Tetragonal La2TiN2S2 from first principles

This crystal was built from La2ZrN2Se2 (I4/mmm) by replacing Zr by Ti, then replacing Se by S.

r2SCAN: meta-GGA DFT (VASP), gave the structure
HSE06: hybrid DFT (VASP), at the r2SCAN geometry
PBEsol: plane-wave DFT (VASP), relaxed for itself
PET-OMAD-S: machine-learned potential, relaxed for itself

Computing times, on virtual CPUs of a shared Intel Xeon server
Method | k-points | One run
r2SCAN (VASP) | 9×9×9 | 2.5 min on 4 CPUs
PBEsol (VASP) | 9×9×9 | 3.7 min on 2 CPUs
SCAN+rVV10 (VASP) | 9×9×9 | 3 min on 4 CPUs
revTPSS (VASP) | 9×9×9 | 15 min on 1 CPU
HSE06 (VASP) | 5×5×5 | 16 min on 16 CPUs
PET-OMAD-S | n/a | under 1 s on 1 CPU
One run is the wall time to compute the 7-atom cell from scratch, at fixed geometry with those k-points, plus any analysis of its bands, orbitals and charges, which differs between methods.

The formation energy's elemental references include the S8 molecule.

data_La2TiN2S2
_symmetry_space_group_name_H-M 'I4/mmm'
_symmetry_Int_Tables_number 139
_cell_length_a 4.091
_cell_length_b 4.091
_cell_length_c 14.728
_cell_angle_alpha 90
_cell_angle_beta 90
_cell_angle_gamma 90
loop_
_atom_site_label
_atom_site_fract_x
_atom_site_fract_y
_atom_site_fract_z
N1 0 0.5 0
S1 0 0 0.1733
Ti1 0 0 0
La1 0 0 0.3821

Property | Method and value
Band gap (eV) | r2SCAN gives 0.71, HSE06 gives 1.29, PBEsol gives 0.26
Formation energy (eV/atom) | r2SCAN gives −2.180, PBEsol gives −1.988, PET-OMAD-S gives −1.737
Volume per atom (Å³) | r2SCAN gives 17.61, PBEsol gives 17.00, PET-OMAD-S gives 17.17
Bulk modulus (GPa) | PET-OMAD-S gives 90
Harmonic-mean hole mass (m_e) | r2SCAN gives 0.32

In r2SCAN the gap is direct; the valence edge is mainly N p; the conduction edge is mainly Ti d.

At 0 K, PET-OMAD-S finds it unstable, with imaginary vibration at the zone centre (down to 118i cm⁻¹).